Relaxed structures: Mg4MnPd5

Films of Mg4MnPd5 with (110) faces were cut to different thicknesses. Each has the bulk's composition, and bare surfaces. The in-plane lattice was held at the bulk's, and all atoms relaxed.

Mg4MnPd5 (P4/mmm), spin-polarized, not the ground state, relaxed in r2SCAN+rVV10:
{"group": "P4/mmm", "cell": {"a": 3.029, "c": 16.752}, "sites": [["Mg", "2g", 0, 0, 0.1977], ["Mg", "2g", 0, 0, 0.3993], ["Mn", "1a", 0, 0, 0], ["Pd", "1d", 0.5, 0.5, 0.5], ["Pd", "2h", 0.5, 0.5, 0.0962], ["Pd", "2h", 0.5, 0.5, 0.2984]]}

The (110) surface of Mg4MnPd5 (P4/mmm), 4.3 Å film, spin-polarized, not the ground state, relaxed in r2SCAN:
20
Lattice="16.8296 0 0 0 4.2996 0 0 0 15.1297" pbc="T T F"
Mg 3.299 2.15 6.34
Mg 6.699 2.15 6.347
Mg 10.131 2.15 6.347
Mg 13.531 2.15 6.34
Mn 0 2.15 6.391
Pd 1.604 0 6.654
Pd 4.988 0 6.688
Pd 8.415 0 6.695
Pd 11.842 0 6.688
Pd 15.226 0 6.654
Pd 4.988 2.15 8.442
Pd 8.415 2.15 8.435
Pd 11.842 2.15 8.442
Pd 1.604 2.15 8.476
Pd 15.226 2.15 8.476
Mn 0 0 8.738
Mg 3.299 0 8.79
Mg 6.699 0 8.783
Mg 10.131 0 8.783
Mg 13.531 0 8.79

The (110) surface of Mg4MnPd5 (P4/mmm), 4.3 Å film, spin-polarized, not the ground state, relaxed in PBEsol:
20
Lattice="16.8431 0 0 0 4.2594 0 0 0 15.1297" pbc="T T F"
Mg 3.263 2.13 6.325
Mg 6.687 2.13 6.341
Mg 10.156 2.13 6.341
Mg 13.58 2.13 6.325
Mn 0 2.13 6.42
Pd 1.561 0 6.655
Pd 4.957 0 6.705
Pd 8.422 0 6.713
Pd 11.886 0 6.705
Pd 15.282 0 6.655
Pd 4.957 2.13 8.425
Pd 8.422 2.13 8.417
Pd 11.886 2.13 8.425
Pd 1.561 2.13 8.475
Pd 15.282 2.13 8.475
Mn 0 0 8.71
Mg 3.263 0 8.804
Mg 6.687 0 8.789
Mg 10.156 0 8.789
Mg 13.58 0 8.804

The (110) surface of Mg4MnPd5 (P4/mmm), 4.3 Å film, spin-polarized, not the ground state, relaxed in r2SCAN+rVV10:
20
Lattice="16.751 0 0 0 4.2837 0 0 0 15.1297" pbc="T T F"
Mg 3.282 2.142 6.326
Mg 6.667 2.142 6.337
Mg 10.084 2.142 6.337
Mg 13.469 2.142 6.326
Mn 0 2.142 6.387
Pd 1.597 0 6.658
Pd 4.961 0 6.692
Pd 8.376 0 6.699
Pd 11.79 0 6.692
Pd 15.154 0 6.658
Pd 4.961 2.142 8.437
Pd 8.376 2.142 8.43
Pd 11.79 2.142 8.437
Pd 1.597 2.142 8.471
Pd 15.154 2.142 8.471
Mn 0 0 8.743
Mg 3.282 0 8.803
Mg 6.667 0 8.793
Mg 10.084 0 8.793
Mg 13.469 0 8.803

The (110) surface of Mg4MnPd5 (P4/mmm), 6.4 Å film, spin-polarized, not the ground state, relaxed in r2SCAN:
30
Lattice="16.8296 0 0 0 4.2996 0 0 0 17.2594" pbc="T T F"
Mg 3.309 2.15 6.338
Mg 13.521 2.15 6.338
Mn 0 2.15 6.443
Mg 6.704 2.15 6.384
Mg 10.125 2.15 6.384
Pd 1.613 0 6.591
Pd 4.988 0 6.619
Pd 8.415 0 6.639
Pd 11.842 0 6.619
Pd 15.217 0 6.591
Mn 0 0 8.63
Mg 3.294 0 8.63
Mg 6.696 0 8.63
Mg 10.134 0 8.63
Mg 13.536 0 8.63
Pd 1.602 2.15 8.63
Pd 4.971 2.15 8.63
Pd 8.415 2.15 8.63
Pd 11.859 2.15 8.63
Pd 15.227 2.15 8.63
Pd 4.988 0 10.64
Pd 8.415 0 10.62
Pd 11.842 0 10.64
Pd 1.613 0 10.669
Pd 15.217 0 10.669
Mn 0 2.15 10.816
Mg 3.309 2.15 10.921
Mg 6.704 2.15 10.876
Mg 10.125 2.15 10.876
Mg 13.521 2.15 10.921

The (110) surface of Mg4MnPd5 (P4/mmm), 6.4 Å film, spin-polarized, not the ground state, relaxed in PBEsol:
30
Lattice="16.8431 0 0 0 4.2594 0 0 0 17.2594" pbc="T T F"
Mg 3.272 2.13 6.329
Mg 13.571 2.13 6.329
Mg 6.69 2.13 6.397
Mg 10.153 2.13 6.397
Mn 0 2.13 6.493
Pd 1.554 0 6.599
Pd 4.953 0 6.645
Pd 11.89 0 6.645
Pd 15.29 0 6.599
Pd 8.422 0 6.676
Mn 0 0 8.63
Mg 3.247 0 8.63
Mg 6.677 0 8.63
Mg 10.167 0 8.63
Mg 13.596 0 8.63
Pd 1.572 2.13 8.63
Pd 4.929 2.13 8.63
Pd 8.422 2.13 8.63
Pd 11.915 2.13 8.63
Pd 15.271 2.13 8.63
Pd 4.953 0 10.614
Pd 8.422 0 10.584
Pd 11.89 0 10.614
Pd 1.554 0 10.661
Pd 15.29 0 10.661
Mn 0 2.13 10.766
Mg 3.272 2.13 10.93
Mg 6.69 2.13 10.863
Mg 10.153 2.13 10.863
Mg 13.571 2.13 10.93

The (110) surface of Mg4MnPd5 (P4/mmm), 6.4 Å film, spin-polarized, not the ground state, relaxed in r2SCAN+rVV10:
30
Lattice="16.751 0 0 0 4.2837 0 0 0 17.2594" pbc="T T F"
Mg 3.294 2.142 6.328
Mg 13.457 2.142 6.328
Mn 0 2.142 6.446
Mg 6.674 2.142 6.374
Mg 10.077 2.142 6.374
Pd 1.606 0 6.597
Pd 4.967 0 6.624
Pd 8.376 0 6.643
Pd 11.784 0 6.624
Pd 15.145 0 6.597
Mn 0 0 8.63
Mg 3.28 0 8.63
Mg 6.666 0 8.63
Mg 10.085 0 8.63
Mg 13.471 0 8.63
Pd 1.599 2.142 8.63
Pd 4.95 2.142 8.63
Pd 8.376 2.142 8.63
Pd 11.801 2.142 8.63
Pd 15.152 2.142 8.63
Pd 4.967 0 10.636
Pd 8.376 0 10.616
Pd 11.784 0 10.636
Pd 1.606 0 10.662
Pd 15.145 0 10.662
Mn 0 2.142 10.814
Mg 3.294 2.142 10.931
Mg 6.674 2.142 10.885
Mg 10.077 2.142 10.885
Mg 13.457 2.142 10.931

The (110) surface of Mg4MnPd5 (P4/mmm), 8.5 Å film, spin-polarized, not the ground state, relaxed in r2SCAN:
40
Lattice="16.8296 0 0 0 4.2996 0 0 0 19.389" pbc="T T F"
Mg 3.311 2.15 6.309
Mg 6.718 2.15 6.348
Mg 10.111 2.15 6.348
Mg 13.519 2.15 6.309
Mn 0 2.15 6.396
Pd 1.605 0 6.594
Pd 5.006 0 6.612
Pd 8.415 0 6.627
Pd 11.824 0 6.612
Pd 15.224 0 6.594
Mn 0 0 8.65
Mg 3.316 0 8.634
Mg 6.709 0 8.648
Mg 10.121 0 8.648
Mg 13.514 0 8.634
Pd 1.615 2.15 8.586
Pd 4.998 2.15 8.585
Pd 8.415 2.15 8.593
Pd 11.831 2.15 8.585
Pd 15.215 2.15 8.586
Mn 0 2.15 10.739
Mg 6.709 2.15 10.741
Mg 10.121 2.15 10.741
Pd 1.615 0 10.803
Pd 4.998 0 10.804
Pd 8.415 0 10.796
Pd 11.831 0 10.804
Pd 15.215 0 10.803
Mg 3.316 2.15 10.755
Mg 13.514 2.15 10.755
Pd 1.605 2.15 12.795
Pd 5.006 2.15 12.777
Pd 8.415 2.15 12.762
Pd 11.824 2.15 12.777
Pd 15.224 2.15 12.795
Mn 0 0 12.994
Mg 6.718 0 13.041
Mg 10.111 0 13.041
Mg 3.311 0 13.08
Mg 13.519 0 13.08

The (110) surface of Mg4MnPd5 (P4/mmm), 8.5 Å film, spin-polarized, not the ground state, relaxed in PBEsol:
40
Lattice="16.8431 0 0 0 4.2594 0 0 0 19.389" pbc="T T F"
Mg 3.273 2.13 6.318
Mg 13.57 2.13 6.318
Mg 6.711 2.13 6.368
Mg 10.132 2.13 6.368
Mn 0 2.13 6.455
Pd 1.554 0 6.623
Pd 4.983 0 6.648
Pd 11.86 0 6.648
Pd 15.289 0 6.623
Pd 8.422 0 6.667
Mg 3.28 0 8.643
Mg 13.563 0 8.643
Pd 1.569 2.13 8.599
Pd 4.976 2.13 8.593
Pd 8.422 2.13 8.602
Pd 11.867 2.13 8.593
Pd 15.274 2.13 8.599
Mn 0 0 8.664
Mg 6.701 0 8.661
Mg 10.142 0 8.661
Mn 0 2.13 10.725
Mg 3.28 2.13 10.746
Mg 6.701 2.13 10.728
Mg 10.142 2.13 10.728
Mg 13.563 2.13 10.746
Pd 1.569 0 10.79
Pd 4.976 0 10.796
Pd 8.422 0 10.787
Pd 11.867 0 10.796
Pd 15.274 0 10.79
Pd 4.983 2.13 12.742
Pd 8.422 2.13 12.722
Pd 11.86 2.13 12.742
Pd 1.554 2.13 12.766
Pd 15.289 2.13 12.766
Mn 0 0 12.934
Mg 6.711 0 13.021
Mg 10.132 0 13.021
Mg 3.273 0 13.071
Mg 13.57 0 13.071

The (110) surface of Mg4MnPd5 (P4/mmm), 8.5 Å film, spin-polarized, not the ground state, relaxed in r2SCAN+rVV10:
40
Lattice="16.751 0 0 0 4.2837 0 0 0 19.389" pbc="T T F"
Mg 3.294 2.142 6.298
Mg 6.687 2.142 6.338
Mg 10.064 2.142 6.338
Mg 13.457 2.142 6.298
Mn 0 2.142 6.398
Pd 1.597 0 6.605
Pd 4.981 0 6.621
Pd 8.376 0 6.637
Pd 11.77 0 6.621
Pd 15.154 0 6.605
Mg 3.3 0 8.638
Mg 13.451 0 8.638
Pd 1.608 2.142 8.589
Pd 4.974 2.142 8.587
Pd 8.376 2.142 8.595
Pd 11.777 2.142 8.587
Pd 15.143 2.142 8.589
Mn 0 0 8.656
Mg 6.677 0 8.652
Mg 10.074 0 8.652
Mn 0 2.142 10.733
Mg 6.677 2.142 10.737
Mg 10.074 2.142 10.737
Pd 1.608 0 10.8
Pd 4.974 0 10.802
Pd 8.376 0 10.794
Pd 11.777 0 10.802
Pd 15.143 0 10.8
Mg 3.3 2.142 10.751
Mg 13.451 2.142 10.751
Pd 1.597 2.142 12.784
Pd 4.981 2.142 12.768
Pd 8.376 2.142 12.752
Pd 11.77 2.142 12.768
Pd 15.154 2.142 12.784
Mn 0 0 12.991
Mg 3.294 0 13.091
Mg 6.687 0 13.051
Mg 10.064 0 13.051
Mg 13.457 0 13.091
